Crystal record: Mg3CuO4 (Cm)

This crystal was built from Mg3ZnO4 (Cm; itself made from MgO by substitution) by replacing Zn by Cu.

VASP relaxed the cell in PBEsol, with PBE PAW potentials (O, Mg, Cu), a 520 eV cutoff, Gaussian smearing of 0.1 eV. A copy was also relaxed with the machine-learned potential MACE-MPA-0.

Computing times, on virtual CPUs of a shared server
Method | k-points | One run
PBEsol (VASP) | 9×9×3 | 3.3 min on 6 CPUs
r2SCAN (VASP) | 9×9×3 | 8.4 min on 12 CPUs
MACE-MPA-0 | n/a | 1 s on 1 CPU
One run is the wall time to compute the 16-atom cell from scratch, at fixed geometry with those k-points, plus any analysis of its bands, orbitals and charges, which differs between methods.

The density of states is a broadened average over interpolated bands, and can be 20% or more from the value at the Fermi level itself.

The crystal is monoclinic (Cm). Its primitive cell in extended XYZ format, in Å:
16
Lattice="5.1226 -1.7516 0.0462 5.1226 1.7516 0.0462 -3.128 0 9.7336" pbc="T T T"
O 0.565 0 9.576
O 6.565 0 0.245
O 3.871 0 7.161
O 6.7 0 7.576
O 7.243 0 4.738
O -0.15 0 5.083
O 0.396 0 2.221
O 3.283 0 2.706
Mg 5.076 0 8.788
Mg -1.857 0 6.321
Mg 5.554 0 5.922
Mg 1.561 0 3.86
Mg 8.933 0 3.544
Mg 4.925 0 1.457
Cu 2.056 0 1.041
Cu 2.219 0 8.371

Method | Formation energy (eV/atom) | Volume per atom (Å³) | Bulk modulus (GPa) | Density of states within 0.4 eV of E_F (states/eV per atom)
PBEsol | −2.188 | 10.95 | n/a | 0.24
MACE-MPA-0 | −2.215 | 11.28 | 129 | n/a

It has no band gap in PBEsol, and the states at the Fermi level are mainly Cu d and O p.

At 0 K, MACE-MPA-0 finds no imaginary vibration in a supercell of 64 atoms.